Relaxed structures: Cd2SSe

One point defect at a time was put into Cd2SSe: S vacancy (site 4 of 4); S-on-Se antisite (site 4 of 4); Cd vacancy (site 2 of 8). The perfect cell has 32 atoms. Its lattice was held, and the atoms relaxed.

A neutral S vacancy (site 4 of 4) in Cd2SSe (Pm), 32-atom cell, relaxed in PBE:
31
Lattice="6.986 -4.2871 0 -6.986 -4.2871 0 0.0001 -4.2871 -14.8671" pbc="T T T"
Cd 0.111 -10.742 -13.706
Se -2.569 -6.53 -13.656
Cd 0.12 -6.541 -13.723
Se 4.41 -6.63 -13.545
Cd -3.466 -8.701 -12.38
Se 1.106 -8.642 -12.361
Se 0.832 -4.364 -12.353
Cd 3.838 -8.801 -11.892
S -2.573 -8.474 -9.963
Cd -0.619 -4.444 -10.027
Cd -0.004 -8.739 -9.939
Cd -3.246 -6.038 -9.146
Se -6.074 -6.641 -8.782
Se 0.709 -6.428 -8.663
Cd 3.221 -5.757 -8.445
Se -2.727 -6.345 -6.368
Se 4.381 -6.382 -6.171
Cd 0.141 -2.103 -6.233
Cd -0.054 -6.393 -6.068
S 0.826 -8.546 -4.92
Cd -3.573 -4.279 -4.886
S 0.842 -4.249 -4.919
Cd 3.439 -4.197 -4.897
Cd -0.022 -8.594 -2.468
S -2.65 -4.322 -2.462
Cd -0.041 -4.288 -2.485
S 4.356 -4.29 -2.486
S 0.86 -6.436 -1.318
Cd 3.459 -6.436 -1.308
S 0.887 -2.164 -1.317
Cd -3.498 -6.476 -1.23

A neutral S-on-Se antisite (site 4 of 4) in Cd2SSe (Pm), 32-atom cell, relaxed in PBE:
32
Lattice="6.986 -4.2871 0 -6.986 -4.2871 0 0.0001 -4.2871 -14.8671" pbc="T T T"
Cd 0.04 -10.718 -13.761
Se -2.63 -10.718 -13.686
S -2.619 -6.431 -13.678
Cd -0.029 -6.431 -13.749
Se 0.877 -8.57 -12.426
Cd 3.562 -8.631 -12.393
Cd -3.424 -8.517 -12.393
Se 0.877 -4.291 -12.426
S -2.632 -8.562 -9.941
Cd -0.06 -8.577 -9.917
S 4.354 -8.586 -9.941
Cd -0.06 -4.285 -9.917
Cd 3.552 -6.431 -8.755
Cd -3.43 -6.431 -8.715
Se -6.114 -6.431 -8.624
Se 0.872 -6.431 -8.628
Se -2.624 -6.431 -6.151
Se 4.362 -6.431 -6.183
Cd 0.063 -6.431 -6.07
Cd 0.061 -2.144 -6.066
S 0.862 -8.573 -4.872
Cd -3.542 -4.275 -4.856
S 0.862 -4.288 -4.872
Cd 3.444 -4.299 -4.856
Cd -0.055 -8.564 -2.463
Cd -0.055 -4.297 -2.463
S -2.652 -4.281 -2.436
S 4.334 -4.293 -2.436
Cd -3.578 -6.431 -1.321
S 0.874 -6.431 -1.32
S 0.815 -2.144 -1.315
Cd 3.471 -6.431 -1.243

A neutral Cd vacancy (site 2 of 8) in Cd2SSe (Pm), 32-atom cell, spin-polarized, relaxed in PBE:
31
Lattice="6.986 -4.2871 0 -6.986 -4.2871 0 0.0001 -4.2871 -14.8671" pbc="T T T"
Cd 0.088 -10.717 -13.854
Cd 0.088 -6.432 -13.854
Se -2.603 -10.724 -13.699
Se -2.603 -6.424 -13.699
Cd -3.429 -8.574 -12.361
Se 0.866 -8.574 -12.416
Se 0.873 -4.287 -12.414
Cd 3.549 -8.574 -12.345
S -2.647 -8.574 -9.908
Cd -0.077 -8.574 -9.905
S 4.343 -8.574 -9.9
Cd -0.069 -4.287 -9.908
Cd -3.445 -6.432 -8.692
Cd 3.541 -6.429 -8.692
Se -6.132 -6.431 -8.611
Se 0.854 -6.43 -8.611
Se -2.624 -6.424 -6.149
Se 4.362 -6.438 -6.149
Cd 0.068 -6.375 -6.007
Cd 0.068 -2.199 -6.007
S 0.832 -8.574 -4.901
Cd -3.575 -4.287 -4.81
S 0.883 -4.287 -4.848
Cd 3.41 -4.287 -4.837
S -2.677 -4.287 -2.462
Cd -0.024 -8.574 -2.44
S 4.357 -4.287 -2.446
Cd 3.408 -6.465 -1.375
Cd -3.578 -6.396 -1.375
S 0.866 -6.449 -1.363
S 0.866 -2.125 -1.363
